Relaxed structures: SnSTe

Films of SnSTe with (001) faces were cut to different thicknesses. Each has the bulk's composition, and bare surfaces. The in-plane lattice was held at the bulk's, and all atoms relaxed.

The (001) surface of SnSTe (F-43m), 5.6 Å film, relaxed in PBE (VASP):
12
Lattice="7.9605 0 0 0 7.9605 0 0 0 15.6554" pbc="T T F"
S 3.98 2.246 6.387
S 3.98 5.714 6.387
Sn 1.992 3.98 6.747
Sn 5.968 3.98 6.747
Te 0 1.761 6.825
Te 0 6.2 6.825
Te 1.761 0 8.83
Te 6.2 0 8.83
Sn 3.98 1.992 8.908
Sn 3.98 5.968 8.908
S 2.246 3.98 9.268
S 5.714 3.98 9.268

The (001) surface of SnSTe (F-43m), 11.3 Å film, relaxed in PBE (VASP):
24
Lattice="7.9605 0 0 0 7.9605 0 0 0 21.2843" pbc="T T F"
Te 0 1.956 6.253
Te 0 6.005 6.253
S 3.98 2.255 6.578
S 3.98 5.706 6.578
Sn 2.001 3.98 6.805
Sn 5.959 3.98 6.805
Te 1.83 0 9.04
Te 6.131 0 9.04
Sn 3.98 2.048 9.242
Sn 3.98 5.912 9.242
S 2.161 3.98 9.302
S 5.8 3.98 9.302
Sn 1.932 0 12.042
Sn 6.029 0 12.042
S 0 1.819 11.983
S 0 6.141 11.983
Te 3.98 2.15 12.244
Te 3.98 5.81 12.244
Sn 0 1.979 14.479
Sn 0 5.982 14.479
S 1.725 0 14.706
S 6.235 0 14.706
Te 2.025 3.98 15.031
Te 5.936 3.98 15.031

The (001) surface of SnSTe (F-43m), 16.9 Å film, relaxed in PBE (VASP):
36
Lattice="7.9605 0 0 0 7.9605 0 0 0 26.9132" pbc="T T F"
Te 0 1.956 6.233
Te 0 6.005 6.233
S 3.98 2.251 6.566
S 3.98 5.71 6.566
Sn 2.001 3.98 6.796
Sn 5.959 3.98 6.796
Te 1.815 0 9.069
Te 6.146 0 9.069
Sn 3.98 2.037 9.223
Sn 3.98 5.923 9.223
S 2.165 3.98 9.287
S 5.796 3.98 9.287
Sn 1.869 0 12.11
Sn 6.092 0 12.11
S 0 1.818 12.167
Te 3.98 2.11 12.186
Te 3.98 5.85 12.186
S 0 6.143 12.167
S 1.818 0 14.746
S 6.143 0 14.746
Te 2.11 3.98 14.727
Te 5.85 3.98 14.727
Sn 0 1.869 14.804
Sn 0 6.092 14.804
S 3.98 2.165 17.626
S 3.98 5.796 17.626
Sn 2.037 3.98 17.69
Sn 5.923 3.98 17.69
Te 0 1.815 17.844
Te 0 6.146 17.844
Sn 3.98 2.001 20.118
Sn 3.98 5.959 20.118
S 2.251 3.98 20.347
S 5.71 3.98 20.347
Te 1.956 0 20.68
Te 6.005 0 20.68
